Relaxed structures: Sc4Ir7Co

A uniaxial stress strained Sc4Ir7Co along [001]. Positive strain is tensile. Indices refer to the conventional cell of the ordered crystal (C2/m). On the cubic axes of the simpler crystal in which Co and Ir aren't told apart, [001] is of the type <211>. The atoms and the rest of the lattice relaxed, so that the only stress is the imposed one.

Sc4Ir7Co (C2/m), +0.8% uniaxial strain along [001], relaxed in PBEsol:
{"group": "C2/m", "cell": {"a": 8.765, "b": 5.17, "c": 9.046, "beta": 110.64}, "sites": [["Co", "2c", 0, 0, 0.5], ["Ir", "2b", 0, 0.5, 0], ["Ir", "4e", 0.25, 0.25, 0], ["Ir", "4f", 0.25, 0.25, 0.5], ["Ir", "4i", 0.2414, 0, 0.746], ["Sc", "4i", 0.0598, 0.5, 0.686], ["Sc", "4i", 0.0624, 0, 0.1879]]}

Sc4Ir7Co (C2/m), +1.6% uniaxial strain along [001], relaxed in PBEsol:
{"group": "C2/m", "cell": {"a": 8.768, "b": 5.156, "c": 9.118, "beta": 110.94}, "sites": [["Co", "2c", 0, 0, 0.5], ["Ir", "2b", 0, 0.5, 0], ["Ir", "4e", 0.25, 0.25, 0], ["Ir", "4f", 0.25, 0.25, 0.5], ["Ir", "4i", 0.2416, 0, 0.746], ["Sc", "4i", 0.0596, 0.5, 0.6855], ["Sc", "4i", 0.0623, 0, 0.1874]]}

Sc4Ir7Co (C2/m), +2.4% uniaxial strain along [001], relaxed in PBEsol:
{"group": "C2/m", "cell": {"a": 8.772, "b": 5.143, "c": 9.19, "beta": 111.24}, "sites": [["Co", "2c", 0, 0, 0.5], ["Ir", "2b", 0, 0.5, 0], ["Ir", "4e", 0.25, 0.25, 0], ["Ir", "4f", 0.25, 0.25, 0.5], ["Ir", "4i", 0.2417, 0, 0.7461], ["Sc", "4i", 0.0593, 0.5, 0.685], ["Sc", "4i", 0.0621, 0, 0.1869]]}

Sc4Ir7Co (C2/m), +2.4% uniaxial strain along [001], other dimensions held, relaxed in PBEsol:
{"group": "C2/m", "cell": {"a": 8.789, "b": 5.184, "c": 9.189, "beta": 110.78}, "sites": [["Co", "2c", 0, 0, 0.5], ["Ir", "2b", 0, 0.5, 0], ["Ir", "4e", 0.25, 0.25, 0], ["Ir", "4f", 0.25, 0.25, 0.5], ["Ir", "4i", 0.2421, 0, 0.7462], ["Sc", "4i", 0.0595, 0.5, 0.6852], ["Sc", "4i", 0.0616, 0, 0.1869]]}
